Relaxed structures: Cu2Ge3O8

Films of Cu2Ge3O8 were cut with (100) or (110) faces. Each has the bulk's composition, and bare surfaces. Indices refer to the conventional cell of the ordered crystal (C2/m). The in-plane lattice was held at the bulk's, and all atoms relaxed.

Cu2Ge3O8 (C2/m), spin-polarized, not the ground state, relaxed in r2SCAN+D3(BJ)-ATM:
{"group": "C2/m", "cell": {"a": 9.746, "b": 5.62, "c": 4.946, "beta": 100.99}, "sites": [["Cu", "4i", 0.2195, 0.5, 0.0676], ["Ge", "2a", 0, 0, 0], ["Ge", "4h", 0, 0.2616, 0.5], ["O", "4i", 0.0967, 0, 0.3629], ["O", "4i", 0.105, 0.5, 0.3911], ["O", "8j", 0.1167, 0.2273, 0.867]]}

The (100) surface of Cu2Ge3O8 (C2/m), 9.6 Å film, spin-polarized, not the ground state, relaxed in r2SCAN+D3(BJ)-ATM:
26
Lattice="4.9461 0 0 0 5.62 0 0 0 21.995" pbc="T T F"
Cu 0.983 0 7.195
O 2.807 0 7.548
O 0.018 1.515 7.552
O 0.018 4.105 7.552
O 2.556 2.81 7.688
Ge 0.917 2.81 8.538
Ge 3.434 1.361 8.658
Ge 3.434 4.259 8.658
O 4.277 2.81 9.575
O 4.102 0 9.675
O 1.801 1.523 9.707
O 1.801 4.097 9.707
Cu 1.015 0 10.727
Cu 1.746 2.81 11.268
O 0.961 1.287 12.288
O 3.606 2.81 12.32
O 0.961 4.333 12.288
O 3.43 0 12.42
Ge 4.273 1.449 13.336
Ge 4.273 4.171 13.336
Ge 1.844 0 13.457
O 0.205 0 14.307
O 2.744 1.295 14.443
O 4.9 2.81 14.447
O 2.744 4.325 14.443
Cu 1.779 2.81 14.8

The (110) surface of Cu2Ge3O8 (C2/m), 9.7 Å film, spin-polarized, not the ground state, relaxed in HSE06:
26
Lattice="4.9426 -0.016 0 -0.9378 5.5777 0 0 0 21.697" pbc="T T F"
O 2.996 0.566 6.309
O 3.907 3.055 6.789
Cu 2.962 4.681 6.803
Ge 2.555 1.824 7.377
O 0.858 1.302 7.853
O 1.683 3.616 7.887
Ge 0.01 2.916 8.364
O 3.386 1.976 9.01
O 4.062 4.388 9.021
Cu 0.767 0.51 9.738
Ge 2.515 3.542 9.761
O 0.916 2.528 10.063
O 1.739 5.127 10.251
O 3.176 3.453 11.446
O -0.006 0.491 11.634
Ge 2.4 5.038 11.936
Cu 0.144 2.509 11.959
O 2.467 1.027 12.687
O 0.853 4.193 12.676
Ge 0.9 0.102 13.333
O 0.052 1.717 13.844
O 3.232 4.965 13.81
Ge 3.298 1.179 14.32
Cu 1.953 3.9 14.894
O 1.008 5.525 14.908
O 2.857 2.437 15.388

The (110) surface of Cu2Ge3O8 (C2/m), 9.7 Å film, spin-polarized, not the ground state, relaxed in PBEsol:
26
Lattice="4.988 0 0 -0.9283 5.559 0 0 0 21.697" pbc="T T F"
O 3.063 0.562 6.281
O 3.966 3.046 6.779
Cu 2.999 4.659 6.822
Ge 2.596 1.805 7.386
O 0.884 1.251 7.863
O 1.726 3.584 7.867
Ge 0.023 2.886 8.365
O 3.442 1.946 9.036
O 4.114 4.396 9.014
Cu 0.783 0.498 9.747
Ge 2.565 3.526 9.769
O 0.94 2.507 10.075
O 1.752 5.116 10.233
O 3.236 3.456 11.464
O -0.012 0.506 11.622
Ge 2.423 5.047 11.928
Cu 0.145 2.516 11.95
O 2.474 1.067 12.661
O 0.873 4.177 12.683
Ge 0.905 0.127 13.332
O 0.044 1.763 13.834
O 3.262 4.989 13.83
Ge 3.32 1.209 14.311
Cu 1.989 3.913 14.875
O 1.022 5.527 14.918
O 2.853 2.452 15.416

The (110) surface of Cu2Ge3O8 (C2/m), 9.7 Å film, spin-polarized, not the ground state, relaxed in r2SCAN:
26
Lattice="4.9558 -0.0073 0 -0.9305 5.5657 0 0 0 21.697" pbc="T T F"
O 3.029 0.566 6.298
O 3.939 3.051 6.787
Cu 2.989 4.675 6.818
Ge 2.573 1.816 7.379
O 0.871 1.278 7.854
O 1.703 3.603 7.879
Ge 0.021 2.901 8.364
O 3.409 1.963 9.02
O 4.085 4.388 9.023
Cu 0.773 0.506 9.742
Ge 2.538 3.533 9.767
O 0.93 2.517 10.067
O 1.745 5.12 10.241
O 3.199 3.453 11.456
O -0.012 0.497 11.63
Ge 2.406 5.04 11.93
Cu 0.145 2.509 11.956
O 2.465 1.045 12.677
O 0.858 4.185 12.674
Ge 0.897 0.114 13.333
O 0.047 1.737 13.843
O 3.241 4.97 13.818
Ge 3.301 1.192 14.318
Cu 1.954 3.899 14.879
O 1.005 5.522 14.91
O 2.845 2.441 15.399

The (110) surface of Cu2Ge3O8 (C2/m), 9.7 Å film, spin-polarized, not the ground state, relaxed in r2SCAN+D3(BJ)-ATM:
26
Lattice="4.9461 -0.0038 0 -0.9247 5.5481 0 0 0 21.697" pbc="T T F"
O 3.024 0.564 6.297
O 3.942 3.042 6.792
Cu 2.999 4.665 6.826
Ge 2.572 1.809 7.383
O 0.873 1.265 7.859
O 1.705 3.591 7.881
Ge 0.027 2.888 8.369
O 3.407 1.952 9.024
O 4.081 4.377 9.026
Cu 0.775 0.501 9.745
Ge 2.537 3.521 9.769
O 0.933 2.508 10.069
O 1.743 5.107 10.24
O 3.197 3.444 11.457
O -0.015 0.498 11.628
Ge 2.403 5.03 11.928
Cu 0.143 2.505 11.952
O 2.457 1.051 12.673
O 0.859 4.174 12.671
Ge 0.891 0.119 13.328
O 0.046 1.741 13.838
O 3.234 4.96 13.816
Ge 3.293 1.193 14.314
Cu 1.941 3.885 14.871
O 0.998 5.509 14.905
O 2.84 2.438 15.4
